Relaxed structures: InBr3

Sheets with different numbers of (001) layers were taken from layered InBr3, stacked as in the bulk. Each sheet stands free in vacuum, and its atoms and in-plane lattice relaxed.

InBr3 (C2/m), relaxed in r2SCAN+D3(BJ) (VASP):
{"group": "C2/m", "cell": {"a": 6.751, "b": 11.683, "c": 6.718, "beta": 109.1}, "sites": [["Br", "4i", 0.2302, 0, 0.2465], ["Br", "8j", 0.2472, 0.1736, 0.7569], ["In", "4g", 0, 0.1665, 0]]}

A sheet of InBr3 (C2/m), 1 layer, relaxed in r2SCAN+D3(BJ) (VASP):
8
Lattice="6.7608 -0.0022 0 -3.3785 5.8561 0 0 0 16.1509" pbc="T T F"
Br 2.873 0.878 6.52
Br -0.675 2.928 6.52
Br 2.875 4.975 6.52
In 5.071 0.974 8.075
In -1.689 4.88 8.075
Br 0.508 0.879 9.631
Br 4.057 2.926 9.631
Br 0.509 4.976 9.631

A sheet of InBr3 (C2/m), 2 layers, relaxed in r2SCAN+D3(BJ) (VASP):
16
Lattice="6.7528 -0.0008 0 -3.3733 5.8499 0 0 0 22.4867" pbc="T T F"
Br 2.867 0.881 6.498
Br -0.668 2.924 6.498
Br 2.873 4.972 6.496
In 5.066 0.975 8.053
In -1.686 4.876 8.053
Br 0.507 0.878 9.618
Br 4.04 2.924 9.599
Br 0.515 4.961 9.599
Br 4.994 1.024 12.888
Br 1.775 3.071 12.869
Br -1.607 4.838 12.888
In 3.968 2.973 14.433
In 0.594 4.923 14.433
Br 2.95 1.025 15.989
Br -0.585 3.068 15.989
Br 2.788 4.826 15.991
